Crystal record: Co2PtNiSi4 (Amm2)

The starting structure is that of NiSi (Pmmn), with 1/2 of the Ni replaced by Co and 1/4 of the Ni replaced by Pt in one ordered arrangement.

How was it computed?
r2SCAN: meta-GGA DFT (VASP), gave the structure
PBEsol: plane-wave DFT (VASP), relaxed for itself
PET-OMat-S: machine-learned potential, relaxed for itself
OFR2: meta-GGA DFT (VASP), at the r2SCAN geometry

Computing times, on virtual CPUs of a shared Intel Xeon server
Method | k-points | One run
r2SCAN (VASP) | 10×7×7 | not given
r2SCAN (GPAW) | 10×7×7 | 6.3 min on 8 CPUs
PBEsol (VASP) | 10×7×7 | not given
OFR2 (VASP) | 10×7×7 | not given
r2SCAN+rVV10 (VASP) | 10×7×7 | not given
PET-OMat-S | n/a | under 1 s on 1 CPU
PBEsol+DMFT (w2dynamics) | 10×6×6 | not given
One run is the wall time to compute the 8-atom cell from scratch, at fixed geometry with those k-points, plus any analysis of its bands, orbitals and charges, which differs between methods. DMFT's k-points and times are for primitive cells, which can have fewer atoms, and one run covers its bands and all the iterations of its loop.

r2SCAN tends to overstate a metal's moments. OFR2 is an orbital-free form of r2SCAN, made for metals, which takes the density's Laplacian in place of the kinetic energy density. The density of states is a broadened average over interpolated bands, and can be 20% or more from the value at the Fermi level itself. The spins were started parallel, and another order may lie lower.

Where are the atoms?
The crystal is orthorhombic, Amm2 (No. 38), with a = 3.362 Å, b = 5.920 Å, c = 9.618 Å. Its sites are Si 2a (0, 0, 0.085), 4e (1/2, 0.235, 0.424), 2a (0, 0, 0.577); Co 4e (1/2, 0.238, 0.164); Ni 2a (0, 0, 0.332); Pt 2a (0, 0, 0.830).

What does the calculation predict?
Property | r2SCAN | PBEsol | PET-OMat-S | OFR2
Formation energy (eV/atom) | −0.398 | −0.563 | −0.465 | n/a
Spin moment per atom (μB) | 0.12 | 0.07 | n/a | 0.10
Volume per atom (Å³) | 11.96 | 11.90 | 12.26 | n/a
Bulk modulus (GPa) | n/a | n/a | 189 | n/a
Density of states at E_F (states/eV per atom) | 0.24 | 0.42 | n/a | 0.31

It has no band gap in r2SCAN. Dynamical mean-field theory (PBEsol+DMFT in w2dynamics; U = 7.3 eV and J = 0.88 eV on Co d; U = 8.5 eV and J = 0.93 eV on Ni d) describes the paramagnet at 600 K. Such results depend on U and J. The paramagnet is a Fermi liquid. It has a mass enhancement of 1.5 and no large unscreened d moment.

What is known of its stability?
At 0 K, PET-OMat-S finds no imaginary vibration in a supercell of 16 atoms.